AlB3N3P (Imm2)

The starting structure is that of BN (Fmm2), with 1/4 of the N replaced by P and 1/4 of the B replaced by Al in one ordered arrangement.

The geometry is from rev-vdW-DF2 (VASP, 520 eV cutoff) under symmetry constraints. Single-point runs followed with G0W0@PBE (VASP) and r2SCAN (GPAW).

Computing times, on virtual CPUs of a shared server
Method | k-points | One run
rev-vdW-DF2 (VASP) | 7×7×7 | not given
r2SCAN (GPAW) | 7×7×7 | 3.7 min on 4 CPUs
HSE06@PBE (GPAW) | 4×4×4 | 2.9 min on 2 CPUs
G0W0@PBE (VASP) | 3×3×3 | not given
One run is the wall time to compute the 8-atom cell from scratch, at fixed geometry with those k-points, plus any analysis of its bands, orbitals and charges, which differs between methods.

A machine-learned potential finds that this structure, once disturbed, distorts and gains at least 90 meV per atom. The G0W0@PBE k-mesh misses a band edge, which was reached by a step of 0.50 eV along the rev-vdW-DF2 bands. The formation energy's elemental references include orthorhombic P.

The crystal is orthorhombic (Imm2). Its primitive cell in JSON:
{"lattice_angstrom": [[-2.8511, 3.2125, 2.4835], [2.8511, -3.2125, 2.4835], [2.8511, 3.2125, -2.4835]], "species": ["B", "B", "B", "N", "N", "N", "Al", "P"], "fractional": [[0.685, 0.685, 0.0], [0.2747, 0.5486, 0.2738], [0.2747, 0.0009, 0.7262], [0.14, 0.64, 0.5], [0.5623, 0.7935, 0.2312], [0.5623, 0.3312, 0.7688], [0.7669, 0.2669, 0.5], [0.0672, 0.0672, 0.0]]}

Method | Band gap (eV) | Formation energy (eV/atom) | Volume per atom (Å³) | Harmonic-mean electron mass (m_e)
rev-vdW-DF2 | 1.17 | −0.843 | 11.37 | 0.547
G0W0@PBE | 2.14 | n/a | n/a | n/a
r2SCAN | 1.50 | n/a | n/a | 0.531

In rev-vdW-DF2 the gap is indirect; the valence edge is mainly P p and N p. The tight-binding model GFN1-xTB disagrees on the harmonic-mean electron mass, giving 0.862 m_e.

At 0 K, rev-vdW-DF2 finds it unstable, with imaginary vibration at the zone centre (down to 147i cm⁻¹).